Relaxed structures: In3As2Sb

In In3As2Sb, one Sb atom in 4 was replaced by Si, Ge or Sn. All runs used one cell of 24 atoms, in which the atoms and the lattice relaxed.

Si substituting for Sb in In3As2Sb (P3m1), 1 in 4, relaxed in r2SCAN (VASP):
{"group": "P3m1", "cell": {"a": 8.755, "c": 10.832}, "sites": [["As", "1b", "1/3", "2/3", 0.6591], ["As", "1c", "2/3", "1/3", 0.3422], ["As", "3d", 0.1644, 0.3288, 0.3375], ["As", "3d", 0.332, 0.166, 0.6634], ["In", "1a", 0, 0, 0.2436], ["In", "1b", "1/3", "2/3", 0.9025], ["In", "1c", "2/3", "1/3", 0.5871], ["In", "3d", 0.0015, 0.5008, 0.2635], ["In", "3d", 0.1657, 0.3314, 0.5813], ["In", "3d", 0.3092, 0.1546, 0.9061], ["Sb", "3d", 0.5027, 0.0055, 0.0022], ["Si", "1a", 0, 0, 0.0036]]}

Ge substituting for Sb in In3As2Sb (P3m1), 1 in 4, relaxed in r2SCAN (VASP):
{"group": "P3m1", "cell": {"a": 8.761, "c": 10.879}, "sites": [["As", "1b", "1/3", "2/3", 0.66], ["As", "1c", "2/3", "1/3", 0.3417], ["As", "3d", 0.1649, 0.3299, 0.3384], ["As", "3d", 0.3323, 0.1662, 0.6624], ["Ge", "1a", 0, 0, 0.0052], ["In", "1a", 0, 0, 0.2476], ["In", "1b", "1/3", "2/3", 0.9023], ["In", "1c", "2/3", "1/3", 0.5856], ["In", "3d", 0.0013, 0.5007, 0.2636], ["In", "3d", 0.1661, 0.3322, 0.5814], ["In", "3d", 0.3131, 0.1565, 0.904], ["Sb", "3d", 0.5023, 0.0045, 0.0027]]}

Ge substituting for Sb in In3As2Sb (P3m1), 1 in 4, relaxed in PBEsol (VASP):
{"group": "P3m1", "cell": {"a": 8.725, "c": 10.838}, "sites": [["As", "1b", "1/3", "2/3", 0.6606], ["As", "1c", "2/3", "1/3", 0.3414], ["As", "3d", 0.165, 0.3299, 0.3383], ["As", "3d", 0.3323, 0.1662, 0.6623], ["Ge", "1a", 0, 0, 0.0059], ["In", "1a", 0, 0, 0.2481], ["In", "1b", "1/3", "2/3", 0.9033], ["In", "1c", "2/3", "1/3", 0.5854], ["In", "3d", 0.0013, 0.5006, 0.2631], ["In", "3d", 0.1662, 0.3325, 0.5814], ["In", "3d", 0.3125, 0.1562, 0.904], ["Sb", "3d", 0.5027, 0.0054, 0.0027]]}

Sn substituting for Sb in In3As2Sb (P3m1), 1 in 4, spin-polarized, relaxed in r2SCAN (VASP):
{"group": "P3m1", "cell": {"a": 8.804, "c": 10.968}, "sites": [["As", "1b", "1/3", "2/3", 0.6641], ["As", "1c", "2/3", "1/3", 0.3382], ["As", "3d", 0.1668, 0.3336, 0.3418], ["As", "3d", 0.3345, 0.1673, 0.6582], ["In", "1a", 0, 0, 0.2624], ["In", "1b", "1/3", "2/3", 0.9048], ["In", "1c", "2/3", "1/3", 0.5798], ["In", "3d", 0.0012, 0.5006, 0.2634], ["In", "3d", 0.1676, 0.3353, 0.5833], ["In", "3d", 0.3284, 0.1642, 0.8978], ["Sb", "3d", 0.5014, 0.0029, 0.0031], ["Sn", "1a", 0, 0, 0.0081]]}

Sn substituting for Sb in In3As2Sb (P3m1), 1 in 4, spin-polarized, relaxed in PBEsol (VASP):
{"group": "P3m1", "cell": {"a": 8.766, "c": 10.924}, "sites": [["As", "1b", "1/3", "2/3", 0.6648], ["As", "1c", "2/3", "1/3", 0.338], ["As", "3d", 0.1668, 0.3337, 0.3416], ["As", "3d", 0.3344, 0.1672, 0.658], ["In", "1a", 0, 0, 0.263], ["In", "1b", "1/3", "2/3", 0.9057], ["In", "1c", "2/3", "1/3", 0.5797], ["In", "3d", 0.0011, 0.5006, 0.2629], ["In", "3d", 0.1678, 0.3357, 0.5833], ["In", "3d", 0.3275, 0.1637, 0.8976], ["Sb", "3d", 0.5019, 0.0037, 0.0032], ["Sn", "1a", 0, 0, 0.009]]}
